Relaxed structures: VSi2

A uniaxial stress strained VSi2 along [11-20]. Positive strain is tensile. The atoms and the rest of the lattice relaxed, so that the only stress is the imposed one.

VSi2 (P6422), -1.5% uniaxial strain along [11-20], relaxed in PBE (Quantum ESPRESSO):
{"group": "C222", "cell": {"a": 4.499, "b": 7.927, "c": 6.377}, "sites": [["Si", "4g", 0, 0.1623, 0], ["Si", "8l", 0.2446, 0.0816, 0.3337], ["V", "2b", 0, 0.5, 0], ["V", "4k", 0.25, 0.25, 0.6663]]}

VSi2 (P6422), -3% uniaxial strain along [11-20], relaxed in PBE (Quantum ESPRESSO):
{"group": "C222", "cell": {"a": 4.43, "b": 7.946, "c": 6.392}, "sites": [["Si", "4g", 0, 0.162, 0], ["Si", "8l", 0.2451, 0.0819, 0.334], ["V", "2b", 0, 0.5, 0], ["V", "4k", 0.25, 0.25, 0.6659]]}

VSi2 (P6422), -4.5% uniaxial strain along [11-20], relaxed in PBE (Quantum ESPRESSO):
{"group": "C222", "cell": {"a": 4.362, "b": 7.969, "c": 6.407}, "sites": [["Si", "4g", 0, 0.1617, 0], ["Si", "8l", 0.2455, 0.0822, 0.3344], ["V", "2b", 0, 0.5, 0], ["V", "4k", 0.25, 0.25, 0.6655]]}

VSi2 (P6422), -4.5% uniaxial strain along [11-20], other dimensions held, relaxed in PBE (Quantum ESPRESSO):
{"group": "C222", "cell": {"a": 4.362, "b": 7.911, "c": 6.364}, "sites": [["Si", "4g", 0, 0.162, 0], ["Si", "8l", 0.2455, 0.0821, 0.3343], ["V", "2b", 0, 0.5, 0], ["V", "4k", 0.25, 0.25, 0.6657]]}
